Computed properties of HfTa3O8 (R-3)

This crystal was derived from HfRu3O8 (R-3; itself made from RuO2 by substitution) by replacing Ru by Ta.

Method
Structure relaxed by PBEsol in the program VASP. Relaxed separately: the machine-learned potential SevenNet-0.

Computing times, on virtual CPUs of a shared server
Method | k-points | One run
PBEsol (VASP) | 6×6×6 | 1.9 min on 1 CPU
LAK (VASP) | 6×6×6 | 3.5 min on 2 CPUs
SevenNet-0 | n/a | under 1 s on 1 CPU
One run is the wall time to compute the 12-atom cell from scratch, at fixed geometry with those k-points, plus any analysis of its bands, orbitals and charges, which differs between methods.

A machine-learned potential finds that this structure, once disturbed, distorts and gains at least 107 meV per atom. The density of states is a broadened average over interpolated bands, and can be 20% or more from the value at the Fermi level itself.

Properties
Property | Method and value
Formation energy (eV/atom) | PBEsol gives −2.703, SevenNet-0 gives −2.694
Volume per atom (Å³) | PBEsol gives 10.79, SevenNet-0 gives 11.27
Bulk modulus (GPa) | SevenNet-0 gives 245
Density of states within 0.4 eV of E_F (states/eV per atom) | PBEsol gives 0.65

It has no band gap in PBEsol, and the states at the Fermi level are mainly Ta d.

Stability
At 0 K, SevenNet-0 finds it unstable, with imaginary vibration at the zone centre (down to 105i cm⁻¹).

Structure
The crystal is trigonal, R-3 (No. 148, hexagonal axes), with a = 7.274 Å, c = 8.476 Å. Its sites are O 18f (0.2960, 0.3910, 0.055), 6c (0, 0, 0.166); Ta 9d (0, 1/2, 1/2); Hf 3b (0, 0, 1/2).